Monoclinic V3O5F from first principles

The starting structure is Materials Project mp-763350.

VASP relaxed the atoms and the lattice in PBE+U, with PBE PAW potentials (O, F, V_pv), a 520 eV cutoff, Gaussian smearing of 0.05 eV, U = 3.25 eV on V d and 6×5×3 k-points along the computed cell's own vectors. r2SCAN was run once at that geometry, with no U, from the same starting spins. The spins are collinear and spin–orbit coupling is left out, so no moment has an orbital part. An atom's moment is the part within a sphere round it, so the atoms' moments needn't add up to the cell's. In a test, such moments on V to Ni lay typically 0.2 to 0.4 μB from measured ordered moments. In a test, a search of spin orders like the one below ended with antiparallel spins for three in four known antiferromagnets, and with parallel ones for seven in eight ferromagnets.

Computing times, on virtual CPUs of a shared server
Method | k-points | Work | Runs | Total CPU time
PBE+U (VASP) | 6×5×3 | 1 cell of 18 atoms, relaxed | 6 | 6 h
r2SCAN (VASP) | 6×5×3 | 1 cell of 18 atoms, fixed geometry | 1 | 2.6 h
A total includes any relaxation, mostly from another method's geometry, and further runs for band edges, spin states, other properties or references, whose cells and meshes can differ.

The PBE+U formation energy is against the pure elements, each relaxed by the same method but with no U on V. It includes the fitted corrections of Wang et al. (2021) that the Materials Project uses: −0.687 eV for each O, −0.462 eV for each F and −1.700 eV for each V. In a test on known compounds, such values lay typically 0.05 eV per atom from measured enthalpies, and over 0.18 in one case of ten. It doesn't show whether the crystal is stable against other compounds.

Net spin moment of the 18-atom cell: PBE+U gives 8.00 μB, r2SCAN gives 8.00 μB
Formation energy: PBE+U gives −2.608 eV/atom
Volume: PBE+U gives 10.75 Å³ per atom

In PBE+U the state given has parallel spins, and a gap at the computed k-points. Its spins started with sizes of 3 μB on V. The crystal was first relaxed from a start with parallel spins, and two other patterns of signs were then tried at that geometry. The first state is the one given. The nearest other had antiparallel spins that don't cancel, with a net moment of 4.00 μB for this cell, and lay 15 meV per atom of V above it. An order that wasn't tried may lie lower. The relaxation kept the symmetry of the atoms and their starting spins. Any distortions of under 0.02 Å were then averaged out.

The crystal is monoclinic (Pc). Its 18-atom cell in fractional coordinates:
a, b, c = 4.574, 4.574, 10.298 Å; α, β, γ = 90°, 116.12°, 90°
O 0.6154 0.0398 0.8255
O 0.3049 0.0567 0.5025
O 0.9692 0.0591 0.1676
O 0.3049 0.9433 0.0025
O 0.9692 0.9409 0.6676
O 0.6154 0.9602 0.3255
O 0.6901 0.5578 0.0034
O 0.027 0.5487 0.326
O 0.027 0.4513 0.826
O 0.6901 0.4422 0.5034
F 0.3688 0.5407 0.6683
F 0.3688 0.4593 0.1683
V 0.987 0.2525 0.9926
V 0.6962 0.216 0.6668
V 0.3408 0.2468 0.3469
V 0.3408 0.7532 0.8469
V 0.6962 0.784 0.1668
V 0.987 0.7475 0.4926

Spin moments in μB, in the same order of atoms:
PBE+U: −0.07 −0.05 −0.09 −0.05 −0.09 −0.07 −0.05 −0.06 −0.06 −0.05 0.00 0.00 1.88 1.12 1.16 1.16 1.12 1.88
r2SCAN: −0.10 −0.06 −0.10 −0.06 −0.10 −0.10 −0.07 −0.08 −0.08 −0.07 0.00 0.00 1.74 1.16 1.29 1.29 1.16 1.74